Relaxed structures: InGaAlSb3

In InGaAlSb3, every Sb atom was replaced by N, P or As. Each began in the structure of InGaAlSb3, and the atoms and the lattice relaxed within its symmetry.

InGaAlSb3 (Cm), relaxed in PBE+D3 (CP2K):
{"group": "Cm", "cell": {"a": 14.843, "b": 4.473, "c": 6.335, "beta": 115.26}, "sites": [["Al", "2a", 0.3351, 0, 0.3359], ["Ga", "2a", 0.4986, 0.5, 0.998], ["In", "2a", 0.1663, 0.5, 0.6653], ["Sb", "2a", 0.1669, 0, 0.9389], ["Sb", "2a", 0.3402, 0.5, 0.5796], ["Sb", "2a", 0.4928, 0, 0.2323]]}

InGaAlN3 (Cm), relaxed in PBEsol (our DFT code):
{"group": "Cm", "cell": {"a": 10.838, "b": 3.247, "c": 4.621, "beta": 115.24}, "sites": [["Al", "2a", 0.3362, 0, 0.3363], ["Ga", "2a", 0.4964, 0.5, 0.9977], ["In", "2a", 0.1674, 0.5, 0.6701], ["N", "2a", 0.17, 0, 0.3743], ["N", "2a", 0.3456, 0.5, 0.1246], ["N", "2a", 0.4845, 0, 0.7469]]}

InGaAlP3 (Cm), relaxed in PBEsol (our DFT code):
{"group": "Cm", "cell": {"a": 13.107, "b": 3.948, "c": 5.599, "beta": 115.26}, "sites": [["Al", "2a", 0.3356, 0, 0.3359], ["Ga", "2a", 0.4978, 0.5, 0.9975], ["In", "2a", 0.1665, 0.5, 0.6653], ["P", "2a", 0.1665, 0, 0.9444], ["P", "2a", 0.3421, 0.5, 0.579], ["P", "2a", 0.4916, 0, 0.2279]]}

InGaAlAs3 (Cm), relaxed in PBEsol (our DFT code):
{"group": "Cm", "cell": {"a": 13.6, "b": 4.099, "c": 5.808, "beta": 115.25}, "sites": [["Al", "2a", 0.3355, 0, 0.336], ["As", "2a", 0.1667, 0, 0.9429], ["As", "2a", 0.3415, 0.5, 0.5788], ["As", "2a", 0.4919, 0, 0.2293], ["Ga", "2a", 0.4979, 0.5, 0.9975], ["In", "2a", 0.1665, 0.5, 0.6655]]}

InGaAlAs3 (Cm), relaxed in PBE+D3 (CP2K):
{"group": "Cm", "cell": {"a": 13.733, "b": 4.134, "c": 5.863, "beta": 115.27}, "sites": [["Al", "2a", 0.3355, 0, 0.3362], ["As", "2a", 0.1675, 0, 0.9445], ["As", "2a", 0.3412, 0.5, 0.577], ["As", "2a", 0.4913, 0, 0.23], ["Ga", "2a", 0.4979, 0.5, 0.9967], ["In", "2a", 0.1665, 0.5, 0.6657]]}
